Relaxed structures: RbK3Na4S4

Shear strain was applied to RbK3Na4S4 between [100] and [001]. The strain is the decrease of the right angle between them, in hundredths of a radian. Indices refer to the conventional cell of the ordered crystal (I4mm). On the tetragonal axes of the simpler crystal in which Rb and K aren't told apart, [001] is of the type <001> and [100] is of the type <110>. Only the atoms relaxed in the strained cells.

RbK3Na4S4 (I4mm), +1.8% shear strain between [100] and [001], relaxed in r2SCAN:
{"group": "Cm", "cell": {"a": 16.131, "b": 6.516, "c": 6.517, "beta": 112.79}, "sites": [["K", "2a", 0.0733, 0.5, 0.5749], ["K", "2a", 0.0734, 0, 0.0737], ["K", "2a", 0.4248, 0, 0.9237], ["Na", "4b", 0.2499, 0.2512, 0.0009], ["Na", "4b", 0.25, 0.2503, 0.4995], ["Rb", "2a", 0.4283, 0.5, 0.425], ["S", "2a", 0.1404, 0.5, 0.1442], ["S", "2a", 0.1463, 0, 0.6502], ["S", "2a", 0.3569, 0, 0.3536], ["S", "2a", 0.3569, 0.5, 0.8538]]}

RbK3Na4S4 (I4mm), +1.8% shear strain between [100] and [001], relaxed in PBEsol:
{"group": "Cm", "cell": {"a": 16.098, "b": 6.46, "c": 6.46, "beta": 112.62}, "sites": [["K", "2a", 0.0726, 0.5, 0.5738], ["K", "2a", 0.0726, 0, 0.0725], ["K", "2a", 0.4259, 0, 0.9252], ["Na", "4b", 0.2499, 0.2511, 0.0008], ["Na", "4b", 0.25, 0.2501, 0.4997], ["Rb", "2a", 0.4286, 0.5, 0.4257], ["S", "2a", 0.1393, 0.5, 0.1431], ["S", "2a", 0.1444, 0, 0.6484], ["S", "2a", 0.3584, 0, 0.3551], ["S", "2a", 0.3584, 0.5, 0.8554]]}

RbK3Na4S4 (I4mm), +3.6% shear strain between [100] and [001], relaxed in r2SCAN:
{"group": "Cm", "cell": {"a": 16.024, "b": 6.516, "c": 6.518, "beta": 111.92}, "sites": [["K", "2a", 0.0732, 0.5, 0.5763], ["K", "2a", 0.0732, 0, 0.074], ["K", "2a", 0.4249, 0, 0.9228], ["Na", "4b", 0.2499, 0.2516, 0.0011], ["Na", "4b", 0.25, 0.2498, 0.4998], ["Rb", "2a", 0.4285, 0.5, 0.4218], ["S", "2a", 0.1404, 0.5, 0.1479], ["S", "2a", 0.1463, 0, 0.6541], ["S", "2a", 0.3569, 0, 0.3504], ["S", "2a", 0.3569, 0.5, 0.8508]]}

RbK3Na4S4 (I4mm), +3.6% shear strain between [100] and [001], relaxed in PBEsol:
{"group": "Cm", "cell": {"a": 15.992, "b": 6.46, "c": 6.461, "beta": 111.75}, "sites": [["K", "2a", 0.0725, 0.5, 0.5749], ["K", "2a", 0.0725, 0, 0.0724], ["K", "2a", 0.426, 0, 0.9246], ["Na", "4b", 0.2499, 0.2516, 0.001], ["Na", "4b", 0.25, 0.2496, 0.5], ["Rb", "2a", 0.4288, 0.5, 0.4229], ["S", "2a", 0.1392, 0.5, 0.1468], ["S", "2a", 0.1444, 0, 0.6523], ["S", "2a", 0.3584, 0, 0.3519], ["S", "2a", 0.3584, 0.5, 0.8524]]}

RbK3Na4S4 (I4mm), +5.4% shear strain between [100] and [001], relaxed in r2SCAN:
{"group": "Cm", "cell": {"a": 15.918, "b": 6.516, "c": 6.519, "beta": 111.04}, "sites": [["K", "2a", 0.073, 0.5, 0.5777], ["K", "2a", 0.0731, 0, 0.0743], ["K", "2a", 0.4251, 0, 0.9219], ["Na", "4b", 0.2498, 0.2521, 0.0013], ["Na", "4b", 0.25, 0.2494, 0.5001], ["Rb", "2a", 0.4287, 0.5, 0.4189], ["S", "2a", 0.1404, 0.5, 0.1515], ["S", "2a", 0.1462, 0, 0.6578], ["S", "2a", 0.3569, 0, 0.3472], ["S", "2a", 0.357, 0.5, 0.8479]]}

RbK3Na4S4 (I4mm), +5.4% shear strain between [100] and [001], relaxed in PBEsol:
{"group": "Cm", "cell": {"a": 15.887, "b": 6.46, "c": 6.462, "beta": 110.87}, "sites": [["K", "2a", 0.0723, 0.5, 0.5758], ["K", "2a", 0.0724, 0, 0.0723], ["K", "2a", 0.4262, 0, 0.9241], ["Na", "4b", 0.2498, 0.2521, 0.0012], ["Na", "4b", 0.25, 0.2491, 0.5003], ["Rb", "2a", 0.429, 0.5, 0.4202], ["S", "2a", 0.1392, 0.5, 0.1505], ["S", "2a", 0.1444, 0, 0.6561], ["S", "2a", 0.3584, 0, 0.3486], ["S", "2a", 0.3585, 0.5, 0.8494]]}
